Relaxed structures: LaNiRhSn2

One point defect at a time was put into LaNiRhSn2: Ni vacancy; Rh-on-Ni antisite; Rh vacancy. The perfect cell has 30 atoms. Its lattice was held, and the atoms relaxed.

A neutral Ni vacancy in LaNiRhSn2 (P4/nmm), 30-atom cell, relaxed in r2SCAN:
{"group": "Cmm2", "cell": {"a": 6.295, "b": 18.885, "c": 10.533}, "sites": [["La", "2a", 0, 0, 0.2465], ["La", "2b", 0, 0.5, 0.7518], ["La", "4e", 0, 0.1687, 0.7512], ["La", "4e", 0, 0.3323, 0.2469], ["Ni", "2b", 0, 0.5, 0.3782], ["Ni", "4e", 0, 0.1652, 0.3754], ["Ni", "4e", 0, 0.3347, 0.6254], ["Rh", "4c", 0.25, 0.25, 0.0005], ["Rh", "8f", 0.2492, 0.0824, 0.9988], ["Sn", "2a", 0, 0, 0.8616], ["Sn", "2b", 0, 0.5, 0.1363], ["Sn", "4c", 0.25, 0.25, 0.4981], ["Sn", "4e", 0, 0.1657, 0.135], ["Sn", "4e", 0, 0.3336, 0.8661], ["Sn", "8f", 0.247, 0.0827, 0.502]]}

A neutral Ni vacancy in LaNiRhSn2 (P4/nmm), 30-atom cell, relaxed in PBEsol:
{"group": "Cmm2", "cell": {"a": 6.244, "b": 18.733, "c": 10.436}, "sites": [["La", "2a", 0, 0, 0.2478], ["La", "2b", 0, 0.5, 0.7531], ["La", "4e", 0, 0.1698, 0.7526], ["La", "4e", 0, 0.3327, 0.2459], ["Ni", "2b", 0, 0.5, 0.3795], ["Ni", "4e", 0, 0.1647, 0.3758], ["Ni", "4e", 0, 0.3342, 0.6256], ["Rh", "4c", 0.25, 0.25, 0.0006], ["Rh", "8f", 0.2452, 0.0809, 0.9972], ["Sn", "2a", 0, 0, 0.8494], ["Sn", "2b", 0, 0.5, 0.1373], ["Sn", "4c", 0.25, 0.25, 0.4978], ["Sn", "4e", 0, 0.1652, 0.1359], ["Sn", "4e", 0, 0.3346, 0.8663], ["Sn", "8f", 0.2457, 0.0823, 0.5046]]}

A neutral Rh-on-Ni antisite in LaNiRhSn2 (P4/nmm), 30-atom cell, relaxed in r2SCAN:
{"group": "Cmm2", "cell": {"a": 6.295, "b": 18.885, "c": 10.533}, "sites": [["La", "2a", 0, 0, 0.2525], ["La", "2b", 0, 0.5, 0.7502], ["La", "4e", 0, 0.1657, 0.7501], ["La", "4e", 0, 0.3326, 0.2483], ["Ni", "2b", 0, 0.5, 0.3731], ["Ni", "4e", 0, 0.1675, 0.3744], ["Ni", "4e", 0, 0.3324, 0.6254], ["Rh", "2a", 0, 0, 0.6264], ["Rh", "4c", 0.25, 0.25, 0.0007], ["Rh", "8f", 0.2467, 0.4157, 0.0014], ["Sn", "2a", 0, 0, 0.8731], ["Sn", "2b", 0, 0.5, 0.1351], ["Sn", "4c", 0.25, 0.25, 0.5006], ["Sn", "4e", 0, 0.1667, 0.1349], ["Sn", "4e", 0, 0.3324, 0.8644], ["Sn", "8f", 0.2452, 0.4151, 0.4966]]}

A neutral Rh-on-Ni antisite in LaNiRhSn2 (P4/nmm), 30-atom cell, relaxed in PBEsol:
{"group": "Cmm2", "cell": {"a": 6.244, "b": 18.733, "c": 10.436}, "sites": [["La", "2a", 0, 0, 0.2512], ["La", "2b", 0, 0.5, 0.7509], ["La", "4e", 0, 0.1654, 0.7504], ["La", "4e", 0, 0.3325, 0.2483], ["Ni", "2b", 0, 0.5, 0.3733], ["Ni", "4e", 0, 0.1675, 0.3749], ["Ni", "4e", 0, 0.3326, 0.6246], ["Rh", "2a", 0, 0, 0.6269], ["Rh", "4c", 0.25, 0.25, 0.0006], ["Rh", "8f", 0.246, 0.4153, 0.0016], ["Sn", "2a", 0, 0, 0.8733], ["Sn", "2b", 0, 0.5, 0.1364], ["Sn", "4c", 0.25, 0.25, 0.5007], ["Sn", "4e", 0, 0.1668, 0.1366], ["Sn", "4e", 0, 0.3321, 0.8624], ["Sn", "8f", 0.2455, 0.4153, 0.4962]]}

A neutral Rh vacancy in LaNiRhSn2 (P4/nmm), 30-atom cell, relaxed in r2SCAN:
{"group": "C222", "cell": {"a": 6.295, "b": 18.885, "c": 10.533}, "sites": [["La", "4k", 0.25, 0.25, 0.2511], ["La", "8l", 0.2365, 0.4166, 0.7557], ["Ni", "4k", 0.25, 0.25, 0.6198], ["Ni", "8l", 0.2492, 0.082, 0.367], ["Rh", "2b", 0, 0.5, 0], ["Rh", "4g", 0, 0.1738, 0], ["Rh", "4g", 0, 0.3347, 0], ["Sn", "2c", 0, 0.5, 0.5], ["Sn", "2d", 0, 0, 0.5], ["Sn", "4h", 0, 0.1644, 0.5], ["Sn", "4h", 0, 0.3351, 0.5], ["Sn", "4k", 0.25, 0.25, 0.8599], ["Sn", "8l", 0.2307, 0.0815, 0.1208]]}

A neutral Rh vacancy in LaNiRhSn2 (P4/nmm), 30-atom cell, relaxed in PBEsol:
{"group": "C222", "cell": {"a": 6.244, "b": 18.733, "c": 10.436}, "sites": [["La", "4k", 0.25, 0.25, 0.2503], ["La", "8l", 0.233, 0.4165, 0.756], ["Ni", "4k", 0.25, 0.25, 0.6189], ["Ni", "8l", 0.2496, 0.0818, 0.3657], ["Rh", "2b", 0, 0.5, 0], ["Rh", "4g", 0, 0.1751, 0], ["Rh", "4g", 0, 0.3353, 0], ["Sn", "2c", 0, 0.5, 0.5], ["Sn", "2d", 0, 0, 0.5], ["Sn", "4h", 0, 0.164, 0.5], ["Sn", "4h", 0, 0.3352, 0.5], ["Sn", "4k", 0.25, 0.25, 0.8576], ["Sn", "8l", 0.2243, 0.0802, 0.1199]]}
